Relaxed structures from a DFT study of interstitial Ti in WS2 (P63/mmc)

They can include metastable forms and reference structures, such as a clean host or a free molecule. Learned potentials proposed many of the starting structures, and made any amorphous part.

A periodic cell (S36TiW18, charge +4), relaxed in r2SCAN+rVV10:
55
Lattice="9.5115 0 0 4.7557 8.2372 0 0 0 12.4942" pbc="T T T"
Ti 9.504 0.007 0.017
S 1.631 0.943 1.517
S 4.756 0.919 1.538
S 7.877 0.953 1.51
S 3.17 3.667 1.536
S 6.347 3.669 1.525
S 9.516 3.69 1.534
S 4.762 6.356 1.513
S 7.948 6.404 1.536
S 11.081 6.403 1.539
W 3.182 1.84 3.095
W 6.324 1.844 3.091
W 9.506 1.843 3.072
W 4.756 4.555 3.091
W 7.919 4.575 3.096
W 11.098 4.576 3.102
W 6.348 7.314 3.076
W 9.509 7.327 3.102
W 12.672 7.319 3.075
S 1.579 0.917 4.634
S 7.933 0.919 4.636
S 4.758 6.415 4.636
S 4.76 0.929 4.665
S 3.18 3.664 4.666
S 6.34 3.662 4.665
S 9.511 3.653 4.653
S 7.917 6.415 4.657
S 11.112 6.42 4.657
S 3.157 1.818 7.828
S 6.35 1.822 7.83
S 4.756 4.581 7.832
S 7.93 4.577 7.826
S 11.085 4.574 7.823
S 6.336 7.316 7.849
S 9.506 7.305 7.825
S 9.508 1.825 7.851
S 12.685 7.319 7.853
W 1.597 0.917 9.406
W 4.758 0.909 9.385
W 7.919 0.923 9.409
W 3.168 3.662 9.384
W 6.348 3.662 9.391
W 9.511 3.681 9.399
W 4.761 6.392 9.408
W 7.941 6.395 9.399
W 11.086 6.397 9.395
S 3.184 1.833 10.946
S 6.319 1.833 10.95
S 9.509 1.87 10.973
S 4.751 4.548 10.951
S 7.918 4.569 10.965
S 11.098 4.57 10.953
S 6.375 7.292 10.976
S 9.511 7.319 10.951
S 12.646 7.294 10.97

A periodic cell (S36TiW18, charge +2, atomic moments summing to 1.7 μB), relaxed in r2SCAN+rVV10:
55
Lattice="9.5115 0 0 4.7557 8.2372 0 0 0 12.4942" pbc="T T T"
S 1.602 0.888 1.639
S 4.758 0.883 1.609
S 7.91 0.898 1.63
S 3.171 3.631 1.605
S 6.346 3.632 1.601
S 9.512 3.634 1.612
S 4.765 6.362 1.63
S 7.932 6.373 1.615
S 11.097 6.376 1.613
W 3.182 1.804 3.168
W 6.323 1.805 3.167
W 9.506 1.811 3.186
W 4.753 4.524 3.164
W 7.921 4.538 3.17
W 11.094 4.54 3.168
W 6.353 7.275 3.192
W 9.509 7.287 3.171
W 12.666 7.279 3.184
S 1.598 0.891 4.73
S 4.759 0.888 4.731
S 7.919 0.89 4.729
S 3.176 3.63 4.73
S 6.337 3.628 4.731
S 9.514 3.635 4.734
S 4.756 6.363 4.73
S 7.936 6.37 4.738
S 11.097 6.373 4.733
S 3.172 1.829 7.746
S 6.331 1.832 7.743
S 4.753 4.567 7.747
S 9.507 7.313 7.749
S 9.511 1.837 7.75
S 7.929 4.572 7.75
S 11.089 4.569 7.751
S 6.349 7.312 7.751
S 12.669 7.31 7.75
W 1.602 0.923 9.296
W 4.758 0.914 9.31
W 7.914 0.926 9.289
W 3.173 3.662 9.312
W 6.346 3.663 9.311
W 9.513 3.676 9.317
W 4.761 6.391 9.295
W 7.944 6.395 9.313
W 11.084 6.396 9.312
S 12.663 7.313 10.839
S 3.17 1.826 10.867
S 6.335 1.827 10.866
S 9.504 1.837 10.851
S 4.754 4.568 10.869
S 7.921 4.568 10.88
S 11.095 4.57 10.875
S 6.359 7.306 10.851
S 9.509 7.318 10.871
Ti 4.747 8.211 12.487

A periodic cell (S36TiW18, atomic moments summing to 3.2 μB), relaxed in r2SCAN+rVV10:
55
Lattice="9.5115 0 0 4.7557 8.2372 0 0 0 12.4942" pbc="T T T"
S 4.763 0.925 1.624
S 3.172 3.665 1.624
S 6.34 3.664 1.62
S 9.511 3.664 1.627
S 7.927 6.413 1.625
S 11.098 6.413 1.63
S 1.58 0.91 1.677
S 7.939 0.914 1.664
S 4.761 6.424 1.67
W 3.182 1.839 3.188
W 6.341 1.833 3.198
W 9.506 1.854 3.233
W 4.749 4.565 3.192
W 7.923 4.584 3.187
W 11.093 4.575 3.186
W 6.366 7.303 3.235
W 9.503 7.326 3.189
W 12.662 7.322 3.233
S 6.334 3.663 4.75
S 1.603 0.926 4.766
S 4.759 0.927 4.752
S 7.918 0.927 4.781
S 3.17 3.664 4.75
S 9.511 3.687 4.76
S 4.753 6.399 4.771
S 7.947 6.4 4.769
S 11.078 6.403 4.762
S 3.189 1.834 7.726
S 6.32 1.836 7.718
S 9.514 1.838 7.716
S 4.756 4.55 7.728
S 7.932 4.574 7.738
S 11.097 4.573 7.737
S 6.348 7.309 7.707
S 9.507 7.308 7.736
S 12.664 7.31 7.721
W 1.605 0.914 9.255
W 4.765 0.91 9.298
W 7.9 0.933 9.251
W 3.174 3.661 9.302
W 6.345 3.652 9.3
W 9.518 3.673 9.295
W 4.761 6.383 9.256
W 7.925 6.405 9.291
W 11.085 6.397 9.3
S 9.507 1.815 10.814
S 6.325 7.323 10.827
S 12.687 7.327 10.812
S 3.169 1.823 10.857
S 6.34 1.822 10.863
S 4.756 4.572 10.86
S 7.927 4.573 10.868
S 11.095 4.571 10.863
S 9.504 7.311 10.864
Ti 9.506 0.014 12.492

A periodic cell (S36TiW18, charge +1, atomic moments summing to 2.5 μB), relaxed in r2SCAN+rVV10:
55
Lattice="9.5115 0 0 4.7557 8.2372 0 0 0 12.4942" pbc="T T T"
S 4.759 0.882 1.624
S 3.171 3.631 1.623
S 6.348 3.635 1.619
S 9.513 3.624 1.633
S 7.925 6.377 1.635
S 11.103 6.378 1.638
S 1.569 0.872 1.681
S 7.942 0.877 1.679
S 4.758 6.398 1.675
W 3.181 1.801 3.183
W 6.326 1.804 3.182
W 9.506 1.819 3.236
W 4.754 4.529 3.179
W 7.927 4.542 3.19
W 11.091 4.539 3.19
W 6.359 7.271 3.237
W 9.506 7.285 3.191
W 12.658 7.275 3.237
S 4.761 0.89 4.747
S 3.18 3.628 4.744
S 6.338 3.629 4.745
S 1.607 0.894 4.765
S 7.909 0.895 4.768
S 9.514 3.648 4.765
S 4.757 6.356 4.767
S 7.947 6.364 4.768
S 11.079 6.364 4.765
S 3.187 1.837 7.715
S 6.32 1.837 7.713
S 9.51 1.845 7.714
S 4.752 4.553 7.715
S 7.928 4.572 7.736
S 11.086 4.572 7.736
S 6.357 7.306 7.713
S 9.505 7.311 7.733
S 12.66 7.307 7.715
W 1.609 0.926 9.245
W 7.908 0.93 9.244
W 4.761 6.382 9.245
W 4.761 0.916 9.289
W 3.176 3.663 9.29
W 6.34 3.659 9.29
W 9.513 3.672 9.301
W 7.941 6.397 9.298
W 11.085 6.4 9.297
S 3.165 1.823 10.842
S 6.342 1.824 10.846
S 9.509 1.803 10.806
S 4.754 4.577 10.847
S 6.326 7.324 10.802
S 12.697 7.328 10.799
S 7.919 4.566 10.862
S 11.095 4.57 10.857
S 9.508 7.319 10.856
Ti 4.751 8.215 12.486

A periodic cell (S36TiW18, charge +3, atomic moments summing to 0.9 μB), relaxed in r2SCAN+rVV10:
55
Lattice="9.5115 0 0 4.7557 8.2372 0 0 0 12.4942" pbc="T T T"
Ti 14.263 8.235 0
S 1.625 0.905 1.596
S 4.751 0.921 1.576
S 7.892 0.948 1.562
S 3.167 3.668 1.57
S 6.342 3.672 1.566
S 9.511 3.681 1.573
S 4.791 6.387 1.595
S 7.937 6.409 1.586
S 11.085 6.409 1.576
W 3.182 1.846 3.137
W 6.32 1.845 3.13
W 9.507 1.841 3.127
W 4.75 4.555 3.133
W 7.919 4.575 3.138
W 11.095 4.577 3.135
W 9.508 7.327 3.142
W 12.671 7.32 3.127
W 6.359 7.31 3.168
S 1.587 0.931 4.694
S 4.758 0.931 4.702
S 7.924 0.924 4.679
S 3.172 3.669 4.702
S 6.334 3.662 4.702
S 9.511 3.658 4.693
S 4.747 6.404 4.694
S 7.939 6.404 4.714
S 11.106 6.417 4.695
S 3.161 1.82 7.792
S 6.328 1.834 7.774
S 9.519 1.834 7.793
S 4.756 4.579 7.795
S 7.933 4.576 7.787
S 11.095 4.568 7.785
S 6.343 7.313 7.808
S 9.508 7.305 7.786
S 12.68 7.306 7.794
W 4.758 0.91 9.345
W 7.908 0.927 9.32
W 6.347 3.662 9.349
W 1.596 0.917 9.359
W 3.171 3.66 9.352
W 9.517 3.681 9.355
W 4.76 6.396 9.36
W 7.946 6.392 9.358
W 11.085 6.391 9.351
S 3.182 1.828 10.911
S 6.33 1.829 10.901
S 9.477 1.848 10.893
S 4.755 4.556 10.914
S 7.925 4.565 10.922
S 11.1 4.568 10.918
S 6.373 7.292 10.925
S 9.516 7.317 10.912
S 12.642 7.332 10.891

A periodic cell (S36TiW18, atomic moments summing to 3.1 μB), relaxed in r2SCAN+rVV10:
55
Lattice="9.5115 0 0 4.7557 8.2372 0 0 0 12.4942" pbc="T T T"
S 1.567 0.885 1.422
S 4.761 0.886 1.423
S 7.917 0.884 1.426
S 6.354 3.648 1.431
S 9.496 3.649 1.43
S 3.166 3.659 1.426
S 4.737 6.385 1.429
S 7.923 6.367 1.424
S 11.104 6.389 1.427
W 3.16 1.809 2.932
W 6.346 1.814 2.982
W 9.484 1.814 2.978
W 4.768 4.554 2.984
W 7.921 4.553 3.009
W 11.073 4.562 2.98
W 6.335 7.273 2.966
W 9.506 7.275 2.969
W 12.67 7.298 3.001
S 1.511 0.864 4.543
S 3.17 3.673 4.529
S 4.76 6.384 4.55
S 4.818 0.867 4.552
S 7.921 0.906 4.553
S 6.337 3.638 4.562
S 9.517 3.639 4.559
S 7.925 6.396 4.557
S 11.09 6.386 4.558
Ti 3.155 1.767 5.846
S 6.335 1.828 7.921
S 9.541 1.824 7.92
S 4.752 4.571 7.922
S 7.941 4.582 7.909
S 11.124 4.574 7.922
S 9.522 7.348 7.92
S 12.692 7.326 7.907
S 6.355 7.35 7.919
S 3.188 1.857 8.109
W 1.565 0.907 9.543
W 4.811 0.904 9.544
W 7.941 0.93 9.471
W 3.186 3.725 9.549
W 6.355 3.67 9.472
W 9.534 3.664 9.473
W 4.777 6.414 9.469
W 7.942 6.425 9.473
W 11.105 6.413 9.472
S 7.941 4.584 11.019
S 12.694 7.326 11.021
S 3.185 1.841 11.082
S 9.495 1.845 11.056
S 6.382 1.852 11.056
S 4.8 4.605 11.058
S 11.079 4.604 11.058
S 6.349 7.3 11.052
S 9.525 7.298 11.055

A periodic cell (S36TiW18, atomic moments summing to 3.3 μB), relaxed in r2SCAN+rVV10:
55
Lattice="9.5115 0 0 4.7557 8.2372 0 0 0 12.4942" pbc="T T T"
S 1.586 0.878 1.447
S 9.495 3.649 1.445
S 3.195 3.652 1.436
S 4.785 0.885 1.512
S 7.909 0.887 1.509
S 6.351 3.62 1.507
S 4.755 6.389 1.496
S 7.958 6.4 1.515
S 11.104 6.404 1.504
W 3.143 1.833 2.986
W 9.533 1.819 2.999
W 4.757 4.55 3.043
W 11.106 4.512 2.988
W 6.343 7.301 3.048
W 6.34 1.809 3.094
W 7.936 4.55 3.051
W 9.532 7.306 3.091
W 12.698 7.291 3.074
S 1.59 0.918 4.574
S 3.163 3.633 4.583
S 9.536 3.631 4.58
S 6.354 3.663 4.632
S 11.141 6.248 4.632
S 4.782 6.381 4.625
S 7.923 6.383 4.621
S 8.032 0.941 4.66
S 4.638 0.995 4.652
Ti 11.035 8.176 5.889
S 3.173 1.836 7.807
S 6.334 1.81 7.806
S 9.518 1.835 7.803
S 4.76 4.577 7.796
S 7.936 4.576 7.789
S 11.103 4.576 7.806
S 6.351 7.33 7.791
S 9.547 7.345 7.813
S 12.668 7.322 7.815
W 1.595 0.921 9.363
W 4.752 0.935 9.391
W 7.939 0.922 9.374
W 3.179 3.668 9.367
W 6.355 3.672 9.357
W 9.518 3.671 9.364
W 4.778 6.411 9.358
W 7.939 6.41 9.351
W 11.109 6.397 9.391
S 3.163 1.839 10.936
S 6.352 1.843 10.928
S 9.518 1.834 10.927
S 4.77 4.582 10.918
S 7.923 4.587 10.919
S 11.1 4.568 10.937
S 6.355 7.315 10.915
S 9.511 7.321 10.931
S 12.702 7.322 10.927

A periodic cell (S76TiW38, atomic moments summing to 3.2 μB), relaxed in r2SCAN+rVV10:
115
Lattice="-11.0967 -8.2372 0 -12.6819 5.4914 0 -6.341 0 -12.4942" pbc="T T T"
S -23.784 -4.57 -10.912
S -20.605 -4.576 -10.906
S -17.433 -4.591 -10.891
S -14.262 -4.575 -10.908
S -25.362 -1.825 -10.904
S -22.191 -1.826 -10.919
S -19.018 -1.837 -10.912
S -15.849 -1.837 -10.913
S -12.672 -1.825 -10.916
S -9.493 -1.819 -10.891
S -23.768 0.923 -10.911
S -20.603 0.919 -10.908
S -17.438 0.915 -10.904
S -14.273 0.923 -10.915
S -11.094 0.918 -10.906
S -15.866 3.672 -10.889
S -15.851 -7.325 -10.825
S -7.921 0.911 -10.82
S -19.02 3.669 -10.826
W -22.193 -3.654 -9.353
W -12.678 -3.654 -9.351
W -23.771 -0.912 -9.352
W -20.609 -0.914 -9.352
W -17.433 -0.918 -9.351
W -14.265 -0.912 -9.357
W -12.685 1.833 -9.353
W -17.433 -6.377 -9.271
W -14.245 -6.389 -9.325
W -25.364 -3.657 -9.339
W -19.018 -3.662 -9.34
W -15.849 -3.66 -9.34
W -11.094 -0.913 -9.34
W -7.947 -0.93 -9.268
W -22.188 1.835 -9.339
W -19.023 1.809 -9.324
W -15.852 1.832 -9.34
W -9.53 1.845 -9.328
W -17.416 4.566 -9.268
S -20.616 -4.561 -7.777
S -14.251 -4.56 -7.773
S -11.095 -4.575 -7.789
S -17.433 -4.544 -7.75
S -25.344 -1.825 -7.777
S -22.191 -1.827 -7.79
S -19.021 -1.827 -7.789
S -15.844 -1.824 -7.79
S -12.685 -1.826 -7.789
S -20.613 0.901 -7.773
S -17.429 0.898 -7.776
S -14.264 0.913 -7.791
S -11.111 0.921 -7.777
S -15.824 3.645 -7.752
S -12.677 3.663 -7.789
S -15.828 -7.306 -7.731
S -9.538 -1.844 -7.749
S -7.947 0.93 -7.736
S -19.021 3.635 -7.728
S -11.098 -6.383 -4.765
S -22.173 -3.679 -4.757
S -14.29 4.557 -4.762
S -17.443 -6.412 -4.705
S -14.295 -6.394 -4.743
S -19.009 -3.669 -4.716
S -15.856 -3.661 -4.703
S -12.69 -3.646 -4.718
S -9.506 -3.65 -4.72
S -20.581 -0.905 -4.744
S -17.434 -0.922 -4.705
S -14.275 -0.924 -4.703
S -11.098 -0.921 -4.703
S -7.929 -0.921 -4.703
S -4.775 -0.924 -4.717
S -19.024 1.827 -4.704
S -15.867 1.812 -4.72
S -12.686 1.796 -4.741
S -9.503 1.814 -4.715
W -12.704 -7.314 -3.227
W -20.589 -4.593 -3.165
W -14.267 -4.581 -3.155
W -11.097 -4.557 -3.17
W -7.931 -4.584 -3.154
W -22.172 -1.818 -3.225
W -19.025 -1.835 -3.153
W -14.271 0.912 -3.153
W -11.101 0.913 -3.153
W -4.756 0.909 -3.155
W -15.874 3.641 -3.168
W -12.686 3.629 -3.221
W -17.434 -4.581 -3.141
W -15.855 -1.837 -3.137
W -12.687 -1.83 -3.142
W -9.51 -1.835 -3.141
W -6.348 -1.836 -3.142
W -17.441 0.906 -3.142
W -7.927 0.905 -3.14
S -11.1 -6.417 -1.669
S -22.199 -3.659 -1.671
S -14.268 4.577 -1.667
S -14.254 -6.42 -1.605
S -19.025 -3.667 -1.587
S -15.846 -3.672 -1.579
S -12.682 -3.663 -1.59
S -9.516 -3.668 -1.586
S -6.351 -3.672 -1.582
S -20.626 -0.929 -1.603
S -17.447 -0.924 -1.577
S -14.27 -0.911 -1.58
S -11.101 -0.912 -1.581
S -7.928 -0.922 -1.574
S -4.758 -0.923 -1.59
S -15.858 1.827 -1.585
S -12.686 1.843 -1.601
S -9.513 1.828 -1.587
S -6.335 1.821 -1.581
Ti -11.1 -8.23 0.001

A periodic cell (S76TiW38, charge +2, atomic moments summing to 1.7 μB), relaxed in r2SCAN+rVV10:
115
Lattice="-11.0967 -8.2372 0 -12.6819 5.4914 0 -6.341 0 -12.4942" pbc="T T T"
S -15.824 -7.32 -10.864
S -23.785 -4.586 -10.916
S -20.615 -4.582 -10.912
S -17.435 -4.594 -10.903
S -14.256 -4.581 -10.911
S -19.02 -1.853 -10.915
S -15.848 -1.852 -10.916
S -25.352 -1.84 -10.912
S -22.191 -1.844 -10.919
S -12.675 -1.838 -10.917
S -9.507 -1.84 -10.906
S -23.77 0.907 -10.917
S -20.608 0.892 -10.913
S -17.433 0.888 -10.913
S -14.274 0.903 -10.917
S -11.108 0.907 -10.912
S -7.953 0.918 -10.865
S -19.021 3.619 -10.869
S -15.855 3.649 -10.905
W -22.197 -3.67 -9.355
W -12.675 -3.668 -9.356
W -23.772 -0.927 -9.356
W -20.608 -0.934 -9.356
W -17.433 -0.937 -9.356
W -14.266 -0.929 -9.358
W -11.097 -0.924 -9.351
W -22.189 1.817 -9.351
W -15.855 1.813 -9.35
W -12.69 1.818 -9.355
W -17.437 -6.402 -9.315
W -14.239 -6.404 -9.339
W -25.365 -3.672 -9.349
W -19.024 -3.677 -9.349
W -15.847 -3.677 -9.349
W -7.941 -0.938 -9.318
W -19.022 1.786 -9.341
W -9.538 1.833 -9.339
W -17.421 4.551 -9.316
S -15.833 -7.326 -7.773
S -20.619 -4.579 -7.786
S -17.435 -4.578 -7.776
S -14.25 -4.577 -7.787
S -11.091 -4.587 -7.796
S -25.346 -1.839 -7.786
S -22.191 -1.843 -7.795
S -19.021 -1.846 -7.795
S -15.846 -1.845 -7.795
S -12.681 -1.839 -7.796
S -9.52 -1.848 -7.778
S -20.609 0.888 -7.788
S -17.434 0.884 -7.787
S -14.27 0.899 -7.795
S -11.112 0.908 -7.787
S -7.943 0.911 -7.773
S -19.022 3.627 -7.774
S -15.842 3.64 -7.777
S -12.683 3.649 -7.794
S -17.435 -6.396 -4.7
S -14.276 -6.386 -4.718
S -11.096 -6.373 -4.72
S -22.175 -3.657 -4.721
S -19.006 -3.654 -4.708
S -15.849 -3.645 -4.7
S -12.685 -3.631 -4.707
S -9.509 -3.634 -4.706
S -20.598 -0.899 -4.716
S -17.438 -0.907 -4.699
S -14.273 -0.901 -4.7
S -11.097 -0.9 -4.7
S -7.927 -0.904 -4.699
S -4.772 -0.908 -4.708
S -19.027 1.841 -4.699
S -15.868 1.831 -4.708
S -12.684 1.832 -4.72
S -9.499 1.833 -4.709
S -14.285 4.58 -4.722
W -12.698 -7.298 -3.178
W -20.58 -4.579 -3.155
W -11.097 -4.532 -3.153
W -22.177 -1.808 -3.177
W -15.88 3.658 -3.155
W -12.682 3.656 -3.18
W -17.428 -4.565 -3.139
W -14.263 -4.56 -3.144
W -7.929 -4.563 -3.143
W -19.021 -1.822 -3.144
W -15.852 -1.817 -3.137
W -12.685 -1.809 -3.139
W -9.51 -1.812 -3.138
W -6.347 -1.819 -3.138
W -17.443 0.922 -3.138
W -14.271 0.931 -3.146
W -11.095 0.931 -3.146
W -7.922 0.924 -3.139
W -4.754 0.926 -3.145
S -14.264 -6.395 -1.59
S -11.097 -6.365 -1.625
S -22.165 -3.665 -1.629
S -19.01 -3.654 -1.582
S -6.348 -3.653 -1.578
S -15.845 -3.649 -1.578
S -12.685 -3.635 -1.582
S -9.51 -3.638 -1.581
S -20.611 -0.906 -1.588
S -17.443 -0.909 -1.577
S -14.27 -0.894 -1.578
S -11.098 -0.893 -1.579
S -7.927 -0.902 -1.575
S -4.766 -0.906 -1.582
S -15.862 1.835 -1.583
S -12.683 1.847 -1.591
S -9.504 1.836 -1.583
S -6.333 1.839 -1.579
S -14.294 4.573 -1.63
Ti 0.002 0 0

A periodic cell (S76TiW38, charge +1, atomic moments summing to 2.4 μB), relaxed in r2SCAN+rVV10:
115
Lattice="-11.0967 -8.2372 0 -12.6819 5.4914 0 -6.341 0 -12.4942" pbc="T T T"
S -23.786 -4.588 -10.913
S -20.609 -4.591 -10.905
S -17.438 -4.606 -10.889
S -14.264 -4.59 -10.905
S -19.021 -1.853 -10.913
S -15.852 -1.855 -10.914
S -25.364 -1.843 -10.906
S -22.193 -1.846 -10.919
S -12.675 -1.84 -10.915
S -9.499 -1.836 -10.891
S -23.772 0.906 -10.914
S -20.606 0.899 -10.906
S -17.44 0.897 -10.906
S -14.276 0.904 -10.916
S -11.099 0.903 -10.905
S -15.867 3.654 -10.892
S -15.855 -7.338 -10.821
S -7.924 0.898 -10.82
S -19.022 3.649 -10.824
W -22.196 -3.673 -9.353
W -12.679 -3.671 -9.353
W -23.774 -0.93 -9.354
W -20.61 -0.934 -9.354
W -17.435 -0.935 -9.353
W -14.268 -0.93 -9.357
W -12.689 1.815 -9.353
W -17.438 -6.393 -9.269
W -14.244 -6.407 -9.327
W -25.366 -3.676 -9.341
W -19.022 -3.676 -9.34
W -15.852 -3.677 -9.34
W -11.098 -0.929 -9.342
W -7.95 -0.946 -9.271
W -22.193 1.818 -9.342
W -19.023 1.789 -9.329
W -15.854 1.815 -9.342
W -9.535 1.828 -9.328
W -17.415 4.546 -9.271
S -20.619 -4.578 -7.778
S -17.437 -4.559 -7.75
S -14.253 -4.576 -7.778
S -11.098 -4.592 -7.792
S -9.54 -1.86 -7.753
S -25.345 -1.842 -7.779
S -22.193 -1.845 -7.794
S -19.024 -1.841 -7.79
S -15.847 -1.841 -7.791
S -12.688 -1.842 -7.792
S -20.614 0.885 -7.78
S -17.432 0.883 -7.779
S -14.267 0.894 -7.792
S -11.116 0.904 -7.779
S -15.826 3.629 -7.754
S -12.679 3.645 -7.791
S -15.828 -7.323 -7.737
S -7.951 0.913 -7.737
S -19.022 3.617 -7.737
S -11.097 -6.364 -4.757
S -22.168 -3.659 -4.757
S -14.292 4.577 -4.757
S -17.441 -6.391 -4.703
S -14.294 -6.374 -4.741
S -19.004 -3.65 -4.715
S -15.852 -3.64 -4.702
S -12.688 -3.629 -4.715
S -9.506 -3.631 -4.714
S -20.579 -0.886 -4.741
S -17.432 -0.904 -4.702
S -14.272 -0.906 -4.703
S -11.096 -0.905 -4.704
S -7.927 -0.901 -4.701
S -4.775 -0.904 -4.716
S -19.022 1.846 -4.702
S -15.866 1.83 -4.716
S -12.682 1.812 -4.744
S -9.5 1.832 -4.716
W -12.705 -7.292 -3.223
W -20.584 -4.574 -3.166
W -14.265 -4.561 -3.152
W -7.927 -4.564 -3.152
W -11.097 -4.536 -3.165
W -22.17 -1.8 -3.222
W -19.022 -1.817 -3.152
W -14.268 0.931 -3.155
W -11.098 0.93 -3.155
W -4.753 0.93 -3.153
W -12.681 3.647 -3.225
W -15.876 3.661 -3.167
W -17.431 -4.561 -3.141
W -15.852 -1.816 -3.137
W -12.684 -1.811 -3.142
W -9.51 -1.812 -3.14
W -6.345 -1.816 -3.14
W -17.441 0.925 -3.141
W -7.924 0.927 -3.141
S -11.097 -6.395 -1.669
S -22.195 -3.644 -1.674
S -14.265 4.592 -1.674
S -14.253 -6.4 -1.603
S -15.844 -3.65 -1.579
S -6.348 -3.652 -1.581
S -19.021 -3.649 -1.589
S -12.68 -3.643 -1.588
S -9.513 -3.645 -1.588
S -20.621 -0.91 -1.603
S -17.444 -0.906 -1.579
S -14.267 -0.891 -1.58
S -11.098 -0.893 -1.581
S -7.927 -0.9 -1.575
S -4.755 -0.903 -1.589
S -15.855 1.844 -1.59
S -9.511 1.845 -1.589
S -6.333 1.842 -1.581
S -12.682 1.86 -1.605
Ti -0.002 -0.003 0

A periodic cell (S76TiW38, charge +3, atomic moments summing to 0.9 μB), relaxed in r2SCAN+rVV10:
115
Lattice="-11.0967 -8.2372 0 -12.6819 5.4914 0 -6.341 0 -12.4942" pbc="T T T"
Ti -6.344 -0.002 -12.491
S -15.8 -7.333 -10.909
S -23.785 -4.568 -10.919
S -20.623 -4.552 -10.931
S -17.431 -4.556 -10.931
S -14.251 -4.558 -10.927
S -25.341 -1.827 -10.918
S -22.194 -1.825 -10.923
S -19.022 -1.83 -10.924
S -15.846 -1.828 -10.922
S -12.683 -1.821 -10.924
S -9.523 -1.837 -10.931
S -23.774 0.919 -10.924
S -20.612 0.899 -10.927
S -17.426 0.897 -10.918
S -14.274 0.918 -10.917
S -11.125 0.924 -10.93
S -7.963 0.944 -10.94
S -18.981 3.625 -10.908
S -15.835 3.653 -10.909
W -17.43 -6.394 -9.378
W -14.237 -6.386 -9.361
W -22.197 -3.652 -9.361
W -19.025 -3.661 -9.367
W -15.844 -3.659 -9.364
W -12.673 -3.65 -9.364
W -23.77 -0.908 -9.358
W -20.607 -0.918 -9.361
W -17.434 -0.923 -9.358
W -14.265 -0.912 -9.357
W -11.095 -0.905 -9.367
W -7.929 -0.92 -9.38
W -22.187 1.831 -9.366
W -19.021 1.799 -9.361
W -12.689 1.837 -9.359
W -9.538 1.85 -9.376
W -25.36 -3.654 -9.349
W -15.852 1.828 -9.349
W -17.41 4.564 -9.332
S -15.844 -7.307 -7.806
S -20.612 -4.575 -7.803
S -17.436 -4.582 -7.809
S -14.256 -4.565 -7.798
S -11.089 -4.565 -7.799
S -25.355 -1.816 -7.79
S -22.191 -1.826 -7.795
S -19.023 -1.837 -7.799
S -15.849 -1.834 -7.797
S -12.674 -1.821 -7.8
S -9.501 -1.82 -7.81
S -20.608 0.91 -7.796
S -17.443 0.905 -7.79
S -14.266 0.915 -7.791
S -11.097 0.925 -7.802
S -7.929 0.921 -7.831
S -19.029 3.653 -7.806
S -15.841 3.657 -7.778
S -12.679 3.666 -7.792
S -17.442 -6.412 -4.699
S -14.281 -6.403 -4.714
S -11.092 -6.398 -4.686
S -22.191 -3.667 -4.662
S -19.024 -3.671 -4.69
S -15.854 -3.66 -4.7
S -12.678 -3.65 -4.701
S -9.513 -3.656 -4.695
S -20.619 -0.925 -4.682
S -17.446 -0.924 -4.691
S -14.272 -0.911 -4.695
S -11.098 -0.909 -4.693
S -7.93 -0.919 -4.696
S -4.765 -0.93 -4.702
S -19.031 1.82 -4.692
S -15.865 1.82 -4.694
S -12.685 1.836 -4.683
S -9.508 1.829 -4.689
S -14.277 4.561 -4.686
W -12.71 -7.31 -3.16
W -20.583 -4.596 -3.116
W -17.431 -4.583 -3.132
W -14.268 -4.573 -3.143
W -7.934 -4.577 -3.126
W -11.1 -4.545 -3.131
W -22.191 -1.825 -3.113
W -19.025 -1.841 -3.124
W -15.855 -1.834 -3.134
W -12.687 -1.823 -3.133
W -9.513 -1.828 -3.13
W -6.351 -1.838 -3.133
W -17.447 0.904 -3.128
W -14.277 0.913 -3.127
W -11.095 0.915 -3.124
W -7.924 0.907 -3.13
W -4.761 0.909 -3.142
W -15.884 3.64 -3.13
W -12.69 3.648 -3.114
S -14.286 -6.399 -1.584
S -11.138 -6.372 -1.584
S -22.158 -3.687 -1.553
S -18.997 -3.67 -1.561
S -15.846 -3.663 -1.574
S -6.346 -3.664 -1.567
S -12.695 -3.643 -1.574
S -9.509 -3.645 -1.565
S -20.598 -0.908 -1.561
S -17.438 -0.925 -1.567
S -14.274 -0.918 -1.57
S -11.099 -0.916 -1.567
S -7.927 -0.92 -1.569
S -4.779 -0.919 -1.573
S -15.869 1.813 -1.565
S -12.689 1.811 -1.561
S -9.498 1.807 -1.56
S -6.336 1.822 -1.572
S -14.32 4.588 -1.584

A periodic cell (S36TiW18, atomic moments summing to 3.2 μB), relaxed in r2SCAN+rVV10:
55
Lattice="9.5115 0 0 4.7557 8.2372 0 0 0 12.4942" pbc="T T T"
S 1.635 0.899 1.435
S 4.793 0.904 1.413
S 7.99 0.914 1.42
S 3.222 3.653 1.427
S 6.399 3.673 1.42
S 9.577 3.658 1.436
S 4.824 6.386 1.436
S 7.961 6.379 1.431
S 11.159 6.386 1.412
W 6.39 1.854 2.949
W 3.202 1.846 2.985
W 9.572 1.835 2.998
W 4.808 4.552 3.003
W 7.977 4.556 3.003
W 11.16 4.557 2.991
W 6.392 7.302 3.006
W 9.55 7.28 2.952
W 12.753 7.303 2.963
S 4.787 0.898 4.505
S 7.987 0.912 4.508
S 11.153 6.391 4.542
S 1.645 0.911 4.555
S 3.22 3.647 4.574
S 6.399 3.648 4.571
S 9.576 3.655 4.568
S 4.81 6.393 4.563
S 7.984 6.391 4.561
Ti 6.32 0.109 6.184
S 3.17 1.849 7.814
S 9.502 1.846 7.81
S 4.761 4.594 7.809
S 7.917 4.589 7.805
S 11.095 4.594 7.806
S 6.341 7.34 7.804
S 6.34 1.848 7.875
S 9.503 7.337 7.879
S 12.683 7.334 7.857
W 1.587 0.936 9.37
W 7.936 0.936 9.426
W 4.736 0.961 9.426
W 3.166 3.682 9.37
W 6.349 3.685 9.394
W 9.512 3.689 9.371
W 4.77 6.433 9.381
W 7.904 6.412 9.374
W 11.107 6.397 9.415
S 3.146 1.862 10.949
S 9.526 1.862 10.948
S 4.757 4.6 10.936
S 7.928 4.598 10.943
S 11.096 4.575 10.946
S 6.343 7.347 10.938
S 9.495 7.329 10.948
S 6.342 1.858 10.977
S 12.69 7.33 10.963
